Relaxed structures: ScV2B6

In ScV2B6, one V atom in 12 was replaced by Mn, Zr or Nb. All runs used one cell of 54 atoms, in which the atoms and the lattice relaxed.

ScV2B6 (P6/mmm), relaxed in r2SCAN+rVV10:
{"group": "P6/mmm", "cell": {"a": 5.234, "c": 3.175}, "sites": [["B", "6k", 0, 0.3378, 0.5], ["Sc", "1a", 0, 0, 0], ["V", "2c", "1/3", "2/3", 0]]}

ScV2B6 (P6/mmm), relaxed in HSE06:
{"group": "P6/mmm", "cell": {"a": 5.221, "c": 3.149}, "sites": [["B", "6k", 0, 0.338, 0.5], ["Sc", "1a", 0, 0, 0], ["V", "2c", "1/3", "2/3", 0]]}

Mn substituting for V in ScV2B6 (P6/mmm), 1 in 12, spin-polarized, relaxed in r2SCAN (doubtful):
{"group": "R32", "cell": {"a": 9.064, "c": 19.413}, "sites": [["B", "18f", 0.1081, 0.221, 0.083], ["B", "18f", 0.1082, 0.221, 0.5839], ["B", "18f", 0.1082, 0.221, 0.4161], ["B", "18f", 0.1082, 0.2211, 0.2503], ["B", "18f", 0.1086, 0.2207, 0.9167], ["B", "18f", 0.1087, 0.2209, 0.75], ["Mn", "3b", 0, 0, 0.5], ["Sc", "9d", 0, 0.6667, 0], ["Sc", "9e", 0, 0.6668, 0.5], ["V", "3a", 0, 0, 0], ["V", "6c", 0, 0, 0.1668], ["V", "6c", 0, 0, 0.3324], ["V", "9d", 0, 0.3337, 0], ["V", "9e", 0, 0.334, 0.5]]}

Mn substituting for V in ScV2B6 (P6/mmm), 1 in 12, spin-polarized, relaxed in PBEsol:
{"group": "R32", "cell": {"a": 9.046, "c": 18.876}, "sites": [["B", "18f", 0.1078, 0.2203, 0.5836], ["B", "18f", 0.1078, 0.2203, 0.4164], ["B", "18f", 0.1082, 0.221, 0.0833], ["B", "18f", 0.1083, 0.2212, 0.25], ["B", "18f", 0.1084, 0.2207, 0.9165], ["B", "18f", 0.1086, 0.2209, 0.7502], ["Mn", "3b", 0, 0, 0.5], ["Sc", "9d", 0, 0.6664, 0], ["Sc", "9e", 0, 0.6671, 0.5], ["V", "3a", 0, 0, 0], ["V", "6c", 0, 0, 0.1668], ["V", "6c", 0, 0, 0.3321], ["V", "9d", 0, 0.3337, 0], ["V", "9e", 0, 0.3333, 0.5]]}

Mn substituting for V in ScV2B6 (P6/mmm), 1 in 12, spin-polarized, relaxed in r2SCAN+rVV10 (doubtful):
{"group": "R32", "cell": {"a": 9.057, "c": 19.34}, "sites": [["B", "18f", 0.1081, 0.2209, 0.4161], ["B", "18f", 0.1081, 0.221, 0.0831], ["B", "18f", 0.1081, 0.221, 0.5839], ["B", "18f", 0.1082, 0.2211, 0.2503], ["B", "18f", 0.1086, 0.2207, 0.9167], ["B", "18f", 0.1087, 0.2209, 0.75], ["Mn", "3b", 0, 0, 0.5], ["Sc", "9d", 0, 0.6667, 0], ["Sc", "9e", 0, 0.6668, 0.5], ["V", "3a", 0, 0, 0], ["V", "6c", 0, 0, 0.1668], ["V", "6c", 0, 0, 0.3323], ["V", "9d", 0, 0.3337, 0], ["V", "9e", 0, 0.3339, 0.5]]}

Zr substituting for V in ScV2B6 (P6/mmm), 1 in 12, relaxed in r2SCAN:
{"group": "R32", "cell": {"a": 9.105, "c": 19.32}, "sites": [["B", "18f", 0.1077, 0.2196, 0.083], ["B", "18f", 0.1079, 0.2198, 0.2506], ["B", "18f", 0.108, 0.2205, 0.9168], ["B", "18f", 0.1081, 0.2207, 0.7499], ["B", "18f", 0.1088, 0.5515, 0.2525], ["B", "18f", 0.109, 0.5516, 0.0806], ["Sc", "9d", 0, 0.6684, 0], ["Sc", "9e", 0, 0.665, 0.5], ["V", "3a", 0, 0, 0], ["V", "6c", 0, 0, 0.1668], ["V", "6c", 0, 0, 0.3318], ["V", "9d", 0, 0.333, 0], ["V", "9e", 0, 0.3346, 0.5], ["Zr", "3b", 0, 0, 0.5]]}

Zr substituting for V in ScV2B6 (P6/mmm), 1 in 12, relaxed in PBEsol:
{"group": "R32", "cell": {"a": 9.083, "c": 19.073}, "sites": [["B", "18f", 0.1078, 0.2196, 0.0831], ["B", "18f", 0.108, 0.2198, 0.2506], ["B", "18f", 0.1081, 0.2206, 0.9167], ["B", "18f", 0.1082, 0.2208, 0.7499], ["B", "18f", 0.1089, 0.5516, 0.2525], ["B", "18f", 0.109, 0.5518, 0.0806], ["Sc", "9d", 0, 0.6684, 0], ["Sc", "9e", 0, 0.6652, 0.5], ["V", "3a", 0, 0, 0], ["V", "6c", 0, 0, 0.1668], ["V", "6c", 0, 0, 0.3319], ["V", "9d", 0, 0.3328, 0], ["V", "9e", 0, 0.3343, 0.5], ["Zr", "3b", 0, 0, 0.5]]}

Zr substituting for V in ScV2B6 (P6/mmm), 1 in 12, relaxed in r2SCAN+rVV10:
{"group": "R32", "cell": {"a": 9.097, "c": 19.276}, "sites": [["B", "18f", 0.1077, 0.2196, 0.0831], ["B", "18f", 0.1079, 0.2198, 0.2506], ["B", "18f", 0.108, 0.2205, 0.9168], ["B", "18f", 0.1081, 0.2207, 0.7499], ["B", "18f", 0.1088, 0.5515, 0.2525], ["B", "18f", 0.109, 0.5516, 0.0806], ["Sc", "9d", 0, 0.6684, 0], ["Sc", "9e", 0, 0.665, 0.5], ["V", "3a", 0, 0, 0], ["V", "6c", 0, 0, 0.1668], ["V", "6c", 0, 0, 0.3318], ["V", "9d", 0, 0.333, 0], ["V", "9e", 0, 0.3345, 0.5], ["Zr", "3b", 0, 0, 0.5]]}

Zr substituting for V in ScV2B6 (P6/mmm), 1 in 12, relaxed in HSE06:
{"group": "R32", "cell": {"a": 9.076, "c": 19.122}, "sites": [["B", "18f", 0.1076, 0.2195, 0.0832], ["B", "18f", 0.1077, 0.2197, 0.2505], ["B", "18f", 0.1078, 0.2204, 0.9168], ["B", "18f", 0.108, 0.2206, 0.7498], ["B", "18f", 0.1087, 0.5513, 0.2526], ["B", "18f", 0.1089, 0.5515, 0.0805], ["Sc", "9d", 0, 0.6684, 0], ["Sc", "9e", 0, 0.6647, 0.5], ["V", "3a", 0, 0, 0], ["V", "6c", 0, 0, 0.1669], ["V", "6c", 0, 0, 0.3316], ["V", "9d", 0, 0.3332, 0], ["V", "9e", 0, 0.3342, 0.5], ["Zr", "3b", 0, 0, 0.5]]}

Nb substituting for V in ScV2B6 (P6/mmm), 1 in 12, relaxed in r2SCAN:
{"group": "R32", "cell": {"a": 9.094, "c": 19.21}, "sites": [["B", "18f", 0.1079, 0.2199, 0.0832], ["B", "18f", 0.108, 0.22, 0.2502], ["B", "18f", 0.108, 0.2206, 0.9167], ["B", "18f", 0.108, 0.2207, 0.7499], ["B", "18f", 0.109, 0.2231, 0.5848], ["B", "18f", 0.1091, 0.2231, 0.415], ["Nb", "3b", 0, 0, 0.5], ["Sc", "9d", 0, 0.6676, 0], ["Sc", "9e", 0, 0.666, 0.5], ["V", "3a", 0, 0, 0], ["V", "6c", 0, 0, 0.1667], ["V", "6c", 0, 0, 0.3329], ["V", "9d", 0, 0.333, 0], ["V", "9e", 0, 0.334, 0.5]]}

Nb substituting for V in ScV2B6 (P6/mmm), 1 in 12, relaxed in PBEsol:
{"group": "R32", "cell": {"a": 9.073, "c": 18.97}, "sites": [["B", "18f", 0.108, 0.22, 0.0832], ["B", "18f", 0.1081, 0.2201, 0.2502], ["B", "18f", 0.1081, 0.2207, 0.9167], ["B", "18f", 0.1082, 0.2208, 0.75], ["B", "18f", 0.1091, 0.2231, 0.5849], ["B", "18f", 0.1092, 0.2231, 0.415], ["Nb", "3b", 0, 0, 0.5], ["Sc", "9d", 0, 0.6677, 0], ["Sc", "9e", 0, 0.6661, 0.5], ["V", "3a", 0, 0, 0], ["V", "6c", 0, 0, 0.1668], ["V", "6c", 0, 0, 0.3329], ["V", "9d", 0, 0.3329, 0], ["V", "9e", 0, 0.3339, 0.5]]}

Nb substituting for V in ScV2B6 (P6/mmm), 1 in 12, relaxed in r2SCAN+rVV10:
{"group": "R32", "cell": {"a": 9.086, "c": 19.166}, "sites": [["B", "18f", 0.1079, 0.2199, 0.0832], ["B", "18f", 0.108, 0.22, 0.2502], ["B", "18f", 0.108, 0.2206, 0.9167], ["B", "18f", 0.1081, 0.2207, 0.75], ["B", "18f", 0.1091, 0.2231, 0.5849], ["B", "18f", 0.1091, 0.2231, 0.415], ["Nb", "3b", 0, 0, 0.5], ["Sc", "9d", 0, 0.6676, 0], ["Sc", "9e", 0, 0.666, 0.5], ["V", "3a", 0, 0, 0], ["V", "6c", 0, 0, 0.1667], ["V", "6c", 0, 0, 0.3329], ["V", "9d", 0, 0.333, 0], ["V", "9e", 0, 0.334, 0.5]]}

Nb substituting for V in ScV2B6 (P6/mmm), 1 in 12, relaxed in HSE06:
{"group": "R32", "cell": {"a": 9.065, "c": 19.011}, "sites": [["B", "18f", 0.1077, 0.2199, 0.0832], ["B", "18f", 0.1078, 0.2199, 0.2502], ["B", "18f", 0.1078, 0.2205, 0.9167], ["B", "18f", 0.1079, 0.2207, 0.7499], ["B", "18f", 0.109, 0.2231, 0.585], ["B", "18f", 0.109, 0.2231, 0.4149], ["Nb", "3b", 0, 0, 0.5], ["Sc", "9d", 0, 0.6677, 0], ["Sc", "9e", 0, 0.6659, 0.5], ["V", "3a", 0, 0, 0], ["V", "6c", 0, 0, 0.1668], ["V", "6c", 0, 0, 0.3328], ["V", "9d", 0, 0.333, 0], ["V", "9e", 0, 0.334, 0.5]]}
